Relaxed structures: Ga2AsBi

One point defect at a time was put into Ga2AsBi: Ga vacancy (next to 1 As and 3 Bi); Ga interstitial. The perfect cell has 28 atoms. Its lattice was held, and the atoms relaxed.

A neutral Ga vacancy (next to 1 As and 3 Bi) in Ga2AsBi (R3m), 28-atom cell, relaxed in LDA:
{"group": "R3", "cell": {"a": 11.084, "c": 20.701}, "sites": [["As", "3a", 0, 0, 0.7471], ["As", "9b", 0.0494, 0.8087, 0.3973], ["As", "9b", 0.1422, 0.4267, 0.7324], ["Bi", "3a", 0, 0, 0.2331], ["Bi", "9b", 0.0342, 0.8424, 0.896], ["Bi", "9b", 0.1452, 0.4232, 0.2337], ["Ga", "3a", 0, 0, 0.3651], ["Ga", "9b", 0.0473, 0.8103, 0.0279], ["Ga", "9b", 0.0558, 0.8084, 0.5151], ["Ga", "9b", 0.1466, 0.4164, 0.85], ["Ga", "9b", 0.1506, 0.4401, 0.3661]]}

A neutral Ga interstitial in Ga2AsBi (R3m), 28-atom cell, relaxed in LDA:
{"group": "R3", "cell": {"a": 11.084, "c": 20.701}, "sites": [["As", "3a", 0, 0, 0.8714], ["As", "9b", 0.0542, 0.8184, 0.5429], ["As", "9b", 0.1428, 0.4269, 0.8736], ["Bi", "3a", 0, 0, 0.3757], ["Bi", "9b", 0.0484, 0.8039, 0.0408], ["Bi", "9b", 0.1444, 0.4252, 0.3779], ["Ga", "3a", 0, 0, 0.1216], ["Ga", "3a", 0, 0, 0.5068], ["Ga", "3a", 0, 0, 0.9881], ["Ga", "9b", 0.0515, 0.8011, 0.1752], ["Ga", "9b", 0.0515, 0.8183, 0.6595], ["Ga", "9b", 0.1414, 0.4312, 0.9905], ["Ga", "9b", 0.1422, 0.4284, 0.5085]]}
